Relaxed structures: Cd2Zn2SeTe3

In Cd2Zn2SeTe3, every Cd atom was replaced by Mg, Hg or Pb. Each began in the structure of Cd2Zn2SeTe3, and the atoms and the lattice relaxed within its symmetry.

Mg2Zn2SeTe3 (R3m), relaxed in PBE:
{"group": "R3m", "cell": {"a": 4.393, "c": 43.126}, "sites": [["Mg", "3a", 0, 0, 0.247], ["Mg", "3a", 0, 0, 0.5025], ["Se", "3a", 0, 0, 0.1868], ["Te", "3a", 0, 0, 0.437], ["Te", "3a", 0, 0, 0.6877], ["Te", "3a", 0, 0, 0.9387], ["Zn", "3a", 0, 0, 0.0008], ["Zn", "3a", 0, 0, 0.7497]]}

Hg2Zn2SeTe3 (R3m), held on the lattice of Cd2Zn2SeTe3, relaxed in PBE:
{"group": "R3m", "cell": {"a": 4.445, "c": 43.745}, "sites": [["Hg", "3a", 0, 0, 0.2484], ["Hg", "3a", 0, 0, 0.5], ["Se", "3a", 0, 0, 0.1874], ["Te", "3a", 0, 0, 0.4346], ["Te", "3a", 0, 0, 0.6877], ["Te", "3a", 0, 0, 0.9411], ["Zn", "3a", 0, 0, 0.0019], ["Zn", "3a", 0, 0, 0.7489]]}
